Relaxed structures: SiGe

In SiGe, every Ge atom was replaced by C or Sn. Each began in the structure of SiGe, and the atoms and the lattice relaxed within its symmetry.

SiC (Cm), relaxed in PBEsol (Quantum ESPRESSO):
{"group": "Cm", "cell": {"a": 10.919, "b": 2.785, "c": 4.517, "beta": 114.42}, "sites": [["C", "2a", 0.1801, 0.5, 0.7205], ["C", "2a", 0.1918, 0, 0.9223], ["C", "2a", 0.3051, 0, 0.2637], ["Si", "2a", 0.019, 0, 0.9539], ["Si", "2a", 0.3064, 0.5, 0.5306], ["Si", "2a", 0.4976, 0, 0.3589]]}
